Relaxed structures: Ti2CuB2

In Ti2CuB2, every Ti atom was replaced by Zr or Hf. Each began in the structure of Ti2CuB2, and the atoms and the lattice relaxed within its symmetry.

Ti2CuB2 (Cmmm), relaxed in PBEsol:
{"group": "Cmmm", "cell": {"a": 2.997, "b": 10.715, "c": 3.293}, "sites": [["B", "4j", 0, 0.2928, 0.5], ["Cu", "2c", 0, 0.5, 0.5], ["Ti", "4i", 0, 0.1398, 0]]}

Zr2CuB2 (Cmmm), relaxed in PBEsol:
{"group": "Cmmm", "cell": {"a": 3.15, "b": 11.687, "c": 3.496}, "sites": [["B", "4j", 0, 0.2856, 0.5], ["Cu", "2c", 0, 0.5, 0.5], ["Zr", "4i", 0, 0.1358, 0]]}

Hf2CuB2 (Cmmm), relaxed in PBEsol:
{"group": "Cmmm", "cell": {"a": 3.124, "b": 11.477, "c": 3.466}, "sites": [["B", "4j", 0, 0.288, 0.5], ["Cu", "2c", 0, 0.5, 0.5], ["Hf", "4i", 0, 0.1361, 0]]}

Zr2CuB2 (Cmmm), held on the lattice of Ti2CuB2, relaxed in r2SCAN:
{"group": "Cmmm", "cell": {"a": 3.007, "b": 10.795, "c": 3.315}, "sites": [["B", "4j", 0, 0.2893, 0.5], ["Cu", "2c", 0, 0.5, 0.5], ["Zr", "4i", 0, 0.1321, 0]]}

Zr2CuB2 (Cmmm), held on the lattice of Ti2CuB2, relaxed in PBEsol:
{"group": "Cmmm", "cell": {"a": 2.997, "b": 10.715, "c": 3.293}, "sites": [["B", "4j", 0, 0.2898, 0.5], ["Cu", "2c", 0, 0.5, 0.5], ["Zr", "4i", 0, 0.1319, 0]]}
